Relaxed structures from a DFT study of interstitial Cl in Ta3N5 (Cmcm)

They can include metastable forms and reference structures, such as a clean host or a free molecule. Learned potentials proposed many of the starting structures, and made any amorphous part.

A periodic cell (ClN50Ta30, charge -1), relaxed in HSE06:
81
Lattice="0 -10.2616 0 0 0 10.2984 -9.6807 -5.1308 0" pbc="T T T"
Ta -7.715 -11.623 0.614
Ta -3.867 -11.645 0.62
Ta -5.822 -6.51 0.622
Ta -1.975 -6.497 0.601
Ta -0.006 -1.356 0.63
N -0.01 -7.089 0.739
N -5.8 -12.268 0.758
N -7.755 -7.127 0.775
N -3.896 -7.137 0.758
N -1.941 -1.998 0.771
N -7.426 -9.771 1.138
N -2.26 -4.646 1.14
N -3.863 -9.794 1.221
N -0.013 -9.751 1.217
N -5.836 -4.66 1.222
N -7.748 -12.663 2.571
Ta -7.792 -8.261 2.57
Ta -3.908 -8.262 2.571
Ta -0.026 -8.212 2.573
N -5.821 -7.571 2.572
N -1.956 -7.542 2.572
Cl -0.001 -4.742 2.597
Ta -5.813 -3.126 2.573
Ta -1.92 -3.139 2.571
N -3.878 -2.444 2.571
N -0.012 -2.163 2.568
N -3.863 -9.794 3.926
N -0.008 -9.752 3.926
N -5.832 -4.662 3.925
N -7.407 -9.775 4.012
N -2.274 -4.65 4.01
N -5.799 -12.271 4.386
N -7.758 -7.13 4.367
N -3.9 -7.139 4.386
N -0.011 -7.096 4.405
N -1.941 -2 4.371
Ta -7.719 -11.625 4.534
Ta -3.868 -11.645 4.529
Ta -5.825 -6.511 4.528
Ta -1.979 -6.5 4.545
Ta -0.008 -1.356 4.516
Ta -7.728 -8.903 5.777
Ta -3.881 -8.893 5.759
Ta -0.004 -8.878 5.754
Ta -5.814 -3.76 5.76
Ta -1.965 -3.773 5.773
N -7.742 -13.407 5.902
N -5.795 -8.271 5.942
N -1.945 -8.278 5.904
N -0.002 -3.163 5.891
N -3.89 -3.142 5.942
N -7.819 -10.749 6.378
N -3.887 -10.744 6.36
N -5.804 -5.612 6.359
N -1.884 -5.619 6.384
N -0.003 -0.468 6.37
N -5.823 -12.956 7.723
Ta -7.751 -12.279 7.722
Ta -3.871 -12.275 7.725
N -7.741 -7.809 7.724
N -3.859 -7.825 7.724
N 0 -7.847 7.721
Ta -1.916 -7.15 7.72
Ta -9.672 -7.134 7.722
Ta -5.789 -7.144 7.725
N -1.938 -2.675 7.724
N -7.801 -10.75 9.06
N -3.887 -10.742 9.084
N -9.678 -5.597 9.067
N -5.8 -5.611 9.085
N -1.886 -5.618 9.059
N -7.743 -13.406 9.542
N -5.797 -8.271 9.507
N -1.945 -8.277 9.542
N -3.89 -3.142 9.507
N -0.002 -3.162 9.553
Ta -7.731 -8.904 9.664
Ta -3.882 -8.89 9.682
Ta -0.007 -8.878 9.688
Ta -5.816 -3.759 9.681
Ta -1.963 -3.772 9.667

A periodic cell (ClN50Ta30, charge -1), relaxed in DD-RSH-CAM:
81
Lattice="0 -10.2616 0 0 0 10.2984 -9.6807 -5.1308 0" pbc="T T T"
Ta -7.715 -11.623 0.615
Ta -3.867 -11.645 0.621
Ta -5.821 -6.51 0.623
Ta -1.975 -6.497 0.602
Ta -0.005 -1.358 0.631
N -0.01 -7.09 0.741
N -5.8 -12.269 0.759
N -7.755 -7.128 0.776
N -3.897 -7.138 0.76
N -1.942 -1.999 0.772
N -7.428 -9.772 1.137
N -2.258 -4.646 1.139
N -3.863 -9.794 1.221
N -0.013 -9.753 1.217
N -5.836 -4.661 1.222
N -7.748 -12.665 2.57
Ta -7.791 -8.263 2.569
Ta -3.908 -8.265 2.57
Ta -0.026 -8.215 2.573
N -5.82 -7.572 2.572
N -1.956 -7.545 2.572
Cl -0.001 -4.746 2.597
Ta -5.814 -3.128 2.572
Ta -1.922 -3.141 2.571
N -3.879 -2.446 2.571
N -0.012 -2.167 2.567
N -3.863 -9.795 3.927
N -0.008 -9.754 3.927
N -5.832 -4.662 3.925
N -7.409 -9.775 4.013
N -2.272 -4.651 4.011
N -5.799 -12.272 4.385
N -7.758 -7.131 4.366
N -3.9 -7.141 4.385
N -0.011 -7.097 4.404
N -1.942 -2.002 4.37
Ta -7.719 -11.626 4.532
Ta -3.868 -11.645 4.528
Ta -5.824 -6.51 4.528
Ta -1.979 -6.501 4.544
Ta -0.008 -1.357 4.514
Ta -7.728 -8.902 5.778
Ta -3.881 -8.893 5.76
Ta -0.004 -8.878 5.755
Ta -5.814 -3.76 5.761
Ta -1.965 -3.772 5.775
N -7.742 -13.406 5.903
N -5.794 -8.27 5.943
N -1.945 -8.277 5.906
N -0.002 -3.162 5.893
N -3.89 -3.141 5.943
N -7.82 -10.749 6.377
N -3.888 -10.742 6.359
N -5.805 -5.611 6.359
N -1.883 -5.618 6.383
N -0.004 -0.467 6.369
N -5.823 -12.954 7.723
Ta -7.75 -12.276 7.722
Ta -3.871 -12.272 7.725
N -7.74 -7.806 7.724
N -3.858 -7.822 7.724
N 0 -7.845 7.721
Ta -9.671 -7.131 7.722
Ta -5.788 -7.141 7.725
Ta -1.916 -7.147 7.72
N -1.938 -2.672 7.724
N -7.802 -10.749 9.06
N -3.887 -10.741 9.084
N -9.678 -5.597 9.068
N -5.8 -5.61 9.085
N -1.884 -5.617 9.059
N -7.743 -13.405 9.541
N -5.797 -8.27 9.506
N -1.945 -8.276 9.541
N -3.89 -3.141 9.505
N -0.002 -3.161 9.551
Ta -7.731 -8.903 9.662
Ta -3.883 -8.89 9.681
Ta -0.008 -8.878 9.688
Ta -5.816 -3.758 9.68
Ta -1.964 -3.772 9.666
